Relaxed structures: MgIrGe

Films of MgIrGe with (100) faces were cut to different thicknesses. Each has the bulk's composition, and bare surfaces. Indices refer to the conventional cell of the ordered crystal (P4/nmm). The in-plane lattice was held at the bulk's, and all atoms relaxed.

The (100) surface of MgIrGe (P4/nmm), 6.1 Å film, relaxed in r2SCAN:
9
Lattice="4.102 0 0 0 6.1118 0 0 0 17.0802" pbc="T T F"
Ge 0 1.283 6.228
Mg 0 4.314 6.34
Ir 2.051 0.061 6.595
Mg 2.051 1.932 8.54
Ge 2.051 4.657 8.54
Ir 0 6.111 8.54
Ir 2.051 0.061 10.485
Mg 0 4.314 10.741
Ge 0 1.283 10.853

The (100) surface of MgIrGe (P4/nmm), 6.1 Å film, relaxed in PBEsol:
9
Lattice="4.0802 0 0 0 6.13 0 0 0 17.0802" pbc="T T F"
Ge 0 1.302 6.246
Mg 0 4.306 6.356
Ir 2.04 0.057 6.605
Ir 0 0.01 8.54
Mg 2.04 1.952 8.54
Ge 2.04 4.665 8.54
Ir 2.04 0.057 10.475
Mg 0 4.306 10.724
Ge 0 1.302 10.834

The (100) surface of MgIrGe (P4/nmm), 8.2 Å film, relaxed in r2SCAN:
12
Lattice="4.102 0 0 0 6.1118 0 0 0 19.1203" pbc="T T F"
Ge 0 1.251 6.122
Mg 0 4.41 6.193
Ir 2.051 0.087 6.572
Mg 2.051 1.917 8.499
Ge 2.051 4.687 8.516
Ir 0 6.098 8.552
Ir 2.051 0.014 10.569
Ge 0 1.425 10.605
Mg 0 4.194 10.622
Ir 0 6.025 12.548
Mg 2.051 1.702 12.927
Ge 2.051 4.861 12.998

The (100) surface of MgIrGe (P4/nmm), 8.2 Å film, relaxed in PBEsol:
12
Lattice="4.0802 0 0 0 6.13 0 0 0 19.1203" pbc="T T F"
Ge 0 1.26 6.155
Mg 0 4.366 6.243
Ir 2.04 0.066 6.592
Mg 2.04 1.934 8.487
Ge 2.04 4.685 8.531
Ir 0 6.117 8.557
Ir 2.04 0.013 10.563
Ge 0 1.445 10.589
Mg 0 4.196 10.634
Ir 0 6.064 12.528
Mg 2.04 1.764 12.878
Ge 2.04 4.87 12.965

The (100) surface of MgIrGe (P4/nmm), 10.2 Å film, relaxed in r2SCAN:
15
Lattice="4.102 0 0 0 6.1118 0 0 0 21.1605" pbc="T T F"
Ge 0 1.184 6.02
Mg 0 4.431 6.123
Ir 2.051 0.079 6.555
Mg 2.051 1.909 8.439
Ge 2.051 4.674 8.478
Ir 0 6.082 8.555
Ir 2.051 0.002 10.58
Ge 0 1.42 10.58
Mg 0 4.213 10.58
Ir 0 6.082 12.606
Mg 2.051 1.909 12.721
Ge 2.051 4.674 12.683
Ir 2.051 0.079 14.605
Mg 0 4.431 15.037
Ge 0 1.184 15.141

The (100) surface of MgIrGe (P4/nmm), 10.2 Å film, relaxed in PBEsol:
15
Lattice="4.0802 0 0 0 6.13 0 0 0 21.1605" pbc="T T F"
Ge 0 1.21 6.073
Mg 0 4.392 6.197
Ir 2.04 0.068 6.582
Mg 2.04 1.936 8.44
Ge 2.04 4.682 8.505
Ir 0 6.108 8.565
Ir 2.04 0.02 10.58
Ge 0 1.446 10.58
Mg 0 4.218 10.58
Ir 0 6.108 12.596
Mg 2.04 1.936 12.721
Ge 2.04 4.682 12.656
Ir 2.04 0.068 14.578
Mg 0 4.392 14.964
Ge 0 1.21 15.087
